Relaxed structures: SrNiAl2

Films of SrNiAl2 with (11-20) faces were cut to different thicknesses. Each has the bulk's composition, and bare surfaces. Indices refer to the conventional cell of the ordered crystal (R-3m). The in-plane lattice was held at the bulk's, and all atoms relaxed.

The (11-20) surface of SrNiAl2 (R-3m), 6.3 Å film, relaxed in r2SCAN:
12
Lattice="6.2306 0.0064 0 -2.8409 6.701 0 0 0 17.1701" pbc="T T F"
Sr -1.42 3.35 6.226
Al 1.808 2.026 6.469
Al 1.582 4.681 6.469
Ni 3.115 0.003 6.7
Sr 0 0 8.585
Al 3.154 1.377 8.585
Ni 1.695 3.354 8.585
Al 0.236 5.33 8.585
Ni 3.115 0.003 10.47
Al 1.808 2.026 10.701
Al 1.582 4.681 10.701
Sr -1.42 3.35 10.945

The (11-20) surface of SrNiAl2 (R-3m), 6.3 Å film, relaxed in PBEsol:
12
Lattice="6.1587 -0.0075 0 -2.8229 6.6586 0 0 0 17.1701" pbc="T T F"
Sr -1.411 3.329 6.285
Al 1.76 1.994 6.472
Al 1.576 4.657 6.472
Ni 3.079 -0.004 6.707
Sr 0 0 8.585
Al 3.155 1.38 8.585
Ni 1.668 3.326 8.585
Al 0.181 5.271 8.585
Ni 3.079 -0.004 10.463
Al 1.76 1.994 10.698
Al 1.576 4.657 10.698
Sr -1.411 3.329 10.886

The (11-20) surface of SrNiAl2 (R-3m), 8.3 Å film, relaxed in r2SCAN:
16
Lattice="6.2306 0.0064 0 -2.8409 6.701 0 0 0 19.2551" pbc="T T F"
Sr -1.42 3.35 6.178
Al 1.839 2.054 6.46
Al 1.551 4.653 6.46
Ni 3.115 0.003 6.663
Sr 0 0 8.417
Al 3.119 1.335 8.592
Ni 1.695 3.354 8.624
Al 0.271 5.372 8.592
Ni 3.115 0.003 10.631
Al 1.691 2.022 10.663
Al 1.698 4.686 10.663
Sr -1.42 3.35 10.838
Ni 1.695 3.354 12.592
Al 2.972 1.303 12.795
Al 0.418 5.405 12.795
Sr 0 0 13.077

The (11-20) surface of SrNiAl2 (R-3m), 8.3 Å film, relaxed in PBEsol:
16
Lattice="6.1587 -0.0075 0 -2.8229 6.6586 0 0 0 19.2551" pbc="T T F"
Sr -1.411 3.329 6.256
Al 1.789 2.024 6.473
Al 1.546 4.627 6.473
Ni 3.079 -0.004 6.683
Sr 0 0 8.436
Al 3.121 1.34 8.602
Ni 1.668 3.326 8.632
Al 0.215 5.312 8.602
Ni 3.079 -0.004 10.623
Al 1.627 1.982 10.653
Al 1.709 4.669 10.653
Sr -1.411 3.329 10.819
Ni 1.668 3.326 12.572
Al 2.958 1.298 12.782
Al 0.378 5.353 12.782
Sr 0 0 12.999

The (11-20) surface of SrNiAl2 (R-3m), 10.4 Å film, relaxed in r2SCAN:
20
Lattice="6.2306 0.0064 0 -2.8409 6.701 0 0 0 21.3402" pbc="T T F"
Sr -1.42 3.35 6.096
Al 1.857 2.052 6.423
Al 1.533 4.656 6.423
Ni 3.115 0.003 6.66
Sr 0 0 8.372
Al 3.079 1.325 8.586
Ni 1.695 3.354 8.592
Al 0.31 5.382 8.586
Ni 3.115 0.003 10.67
Al 1.714 2.057 10.67
Sr -1.42 3.35 10.67
Al 1.676 4.65 10.67
Ni 1.695 3.354 12.748
Al 3.079 1.325 12.754
Al 0.31 5.382 12.754
Sr 0 0 12.969
Ni 3.115 0.003 14.68
Al 1.857 2.052 14.917
Al 1.533 4.656 14.917
Sr -1.42 3.35 15.244

The (11-20) surface of SrNiAl2 (R-3m), 10.4 Å film, relaxed in PBEsol:
20
Lattice="6.1587 -0.0075 0 -2.8229 6.6586 0 0 0 21.3402" pbc="T T F"
Sr -1.411 3.329 6.21
Al 1.798 2.017 6.443
Al 1.538 4.634 6.443
Ni 3.079 -0.004 6.684
Sr 0 0 8.411
Al 3.083 1.328 8.604
Ni 1.668 3.326 8.606
Al 0.253 5.323 8.604
Ni 3.079 -0.004 10.67
Al 1.652 2.017 10.67
Sr -1.411 3.329 10.67
Al 1.684 4.634 10.67
Al 3.083 1.328 12.736
Ni 1.668 3.326 12.734
Al 0.253 5.323 12.736
Sr 0 0 12.93
Ni 3.079 -0.004 14.657
Al 1.798 2.017 14.897
Al 1.538 4.634 14.897
Sr -1.411 3.329 15.13

The (11-20) surface of SrNiAl2 (R-3m), 12.5 Å film, relaxed in r2SCAN:
24
Lattice="6.2306 0.0064 0 -2.8409 6.701 0 0 0 23.4252" pbc="T T F"
Sr -1.42 3.35 6.122
Al 1.819 2.05 6.433
Al 1.57 4.657 6.433
Ni 3.115 0.003 6.662
Sr 0 0 8.348
Al 3.103 1.335 8.575
Ni 1.695 3.354 8.614
Al 0.286 5.372 8.575
Sr -1.42 3.35 10.649
Ni 3.115 0.003 10.655
Al 1.722 2.048 10.665
Al 1.668 4.66 10.665
Sr 0 0 12.776
Al 3.088 1.309 12.761
Ni 1.695 3.354 12.77
Al 0.301 5.398 12.761
Ni 3.115 0.003 14.811
Al 1.707 2.022 14.851
Al 1.683 4.686 14.851
Sr -1.42 3.35 15.078
Ni 1.695 3.354 16.764
Al 2.991 1.307 16.992
Al 0.399 5.401 16.992
Sr 0 0 17.303

The (11-20) surface of SrNiAl2 (R-3m), 12.5 Å film, relaxed in PBEsol:
24
Lattice="6.1587 -0.0075 0 -2.8229 6.6586 0 0 0 23.4252" pbc="T T F"
Sr -1.411 3.329 6.218
Al 1.769 2.02 6.46
Al 1.566 4.632 6.46
Ni 3.079 -0.004 6.689
Sr 0 0 8.397
Al 3.101 1.337 8.599
Ni 1.668 3.326 8.63
Al 0.235 5.314 8.599
Ni 3.079 -0.004 10.658
Al 1.664 2.014 10.674
Sr -1.411 3.329 10.657
Al 1.672 4.637 10.674
Sr 0 0 12.768
Al 3.083 1.307 12.752
Ni 1.668 3.326 12.768
Al 0.253 5.344 12.752
Ni 3.079 -0.004 14.795
Al 1.646 1.985 14.827
Al 1.69 4.667 14.827
Sr -1.411 3.329 15.028
Ni 1.668 3.326 16.736
Al 2.978 1.302 16.966
Al 0.358 5.349 16.966
Sr 0 0 17.207
